Cubic Rb2AgLuF6 from first principles

This crystal was modelled from Rb2KYF6 (Fm-3m) by replacing K by Ag, then replacing Y by Lu.

Method
VASP relaxed the cell in HSE06, with PBE PAW potentials (F, Rb_sv, Ag, Lu), a 520 eV cutoff, Gaussian smearing of 0.02 eV, 25% exact exchange screened at 0.2 1/Å, and energies, forces and stresses corrected to twice the k-points along each axis by r2SCAN's change. A copy was also relaxed with r2SCAN (VASP) and the machine-learned potential PET-MAD-S 1.6.

Computing times, on virtual CPUs of a shared Intel Xeon server
Method | k-points | One run
HSE06 (VASP) | 2×2×2 | not given
r2SCAN (VASP) | 5×5×5 | not given
rSCAN (GPAW) | 5×5×5 | 9 min on 2 CPUs
SCAN+rVV10 (VASP) | 5×5×5 | not given
DD-r2SCANH (VASP) | 3×3×3 | not given
HSE06+BSE (VASP) | 5×5×5 | not given
PET-MAD-S 1.6 | n/a | under 1 s on 1 CPU
One run is the wall time to compute the 10-atom cell from scratch, at fixed geometry with those k-points, plus any analysis of its bands, orbitals and charges, which differs between methods. One run of DD-r2SCANH (VASP) leaves out the run for its permittivity. Semilocal runs correct the energies, forces and stresses of HSE06 (VASP) for a coarse k-mesh, and a single run's time leaves them out. The time of a method with +BSE in its name includes its semilocal bands and screening, but not the run whose gap it borrows.

A machine-learned potential finds that this structure, once disturbed, distorts and gains at least 9 meV per atom. Optical values are for the mean permittivity over polarisations, from direct transitions, broadened by 0.1 eV or more, and lack excitons, local fields and phonons. They have a k-mesh of their own (8×8×8), which can leave them a few per cent off. The onset of absorption is not the band gap. In tests on known crystals, it was typically 23% too low in PBEsol and 8% too low in r2SCAN. The HSE06 k-mesh is coarse, which can put its gap about 0.1 eV off.

Structure
The crystal is cubic, Fm-3m (No. 225), with a = 9.138 Å. Its sites are F 24e (0, 0, 0.267); Ag 4a (0, 0, 0); Rb 8c (1/4, 1/4, 1/4); Lu 4b (0, 0, 1/2).

Stability
At 0 K, PET-MAD-S 1.6 finds it unstable, with imaginary vibration at the zone centre (down to 75i cm⁻¹).

Properties
Property | Method and value
Band gap (eV) | HSE06 gives 4.75, r2SCAN gives 3.18
Formation energy (eV/atom) | HSE06 gives −3.069, r2SCAN gives −3.181, PET-MAD-S 1.6 gives −3.209
Volume per atom (Å³) | HSE06 gives 19.07, r2SCAN gives 18.43, PET-MAD-S 1.6 gives 18.29
Onset of strong absorption (10 per μm), in eV | r2SCAN gives 6.80

In HSE06 the gap is indirect; the valence edge is mainly Ag d; the conduction edge is mainly Ag s and F s. In VASP, PBEsol gives an onset of strong absorption (10 per μm) of 6.10 eV (while in GPAW it gives 5.59 eV). The hybrid DD-r2SCANH in the program VASP disagrees on the band gap, giving 7.58 eV.